Relaxed structures: SnGeSi2O8

One point defect at a time was put into SnGeSi2O8: O vacancy (next to 1 Ge and 2 Si); Sn-on-Si antisite (site 1 of 2). The perfect cell has 24 atoms. Its lattice was held, and the atoms relaxed.

A neutral O vacancy (next to 1 Ge and 2 Si) in SnGeSi2O8 (Cmm2), 24-atom cell, relaxed in PBEsol (Quantum ESPRESSO):
23
Lattice="0 6.1413 0 6.2775 0 0 -3.1388 -3.0706 -5.7669" pbc="T T T"
Sn 3.269 0 -4.261
O -2.152 3.071 -4.253
Sn -0.143 3.071 -4.297
O 1.896 3.071 -4.316
O -1.036 0 -4.21
O 1.226 0 -4.141
Si 2.917 3.071 -2.939
Si -0.01 0 -2.838
O 3.187 -1.306 -2.682
O 3.187 1.306 -2.682
O -0.109 1.853 -2.673
O -0.109 4.288 -2.673
O 1.884 3.071 -1.609
O 1.21 0 -1.527
O 4.996 0 -1.482
Si 0.24 3.071 -1.455
Si 3.111 0 -1.41
O 0.006 1.893 -0.158
Ge 3.648 3.071 -0.233
O 0.006 4.248 -0.158
Ge -0.052 0 -0.102
O 3.054 1.191 -0.147
O 3.054 4.95 -0.147

A neutral Sn-on-Si antisite (site 1 of 2) in SnGeSi2O8 (Cmm2), 24-atom cell, relaxed in PBEsol (Quantum ESPRESSO):
24
Lattice="0 6.1413 0 6.2775 0 0 -3.1388 -3.0706 -5.7669" pbc="T T T"
O 3.139 -1.287 -5.738
O 3.139 1.287 -5.738
Sn 0 3.071 -4.375
O -1.13 0 -4.309
O 1.13 0 -4.309
Sn 3.139 0 -4.228
O -2.011 3.071 -4.202
O 2.011 3.071 -4.202
Si 0 0 -2.873
O 0 1.711 -2.912
O 0 4.43 -2.912
Si 3.139 3.071 -2.834
O 3.139 -1.252 -2.698
O 3.139 1.252 -2.698
O 1.229 0 -1.508
Si 3.139 0 -1.467
O 5.048 0 -1.508
Sn 0 3.071 -1.47
O 1.986 3.071 -1.509
O 4.292 3.071 -1.509
O 3.139 1.196 -0.187
O 3.139 4.945 -0.187
Ge 0 0 -0.021
Ge 3.139 3.071 -0.042
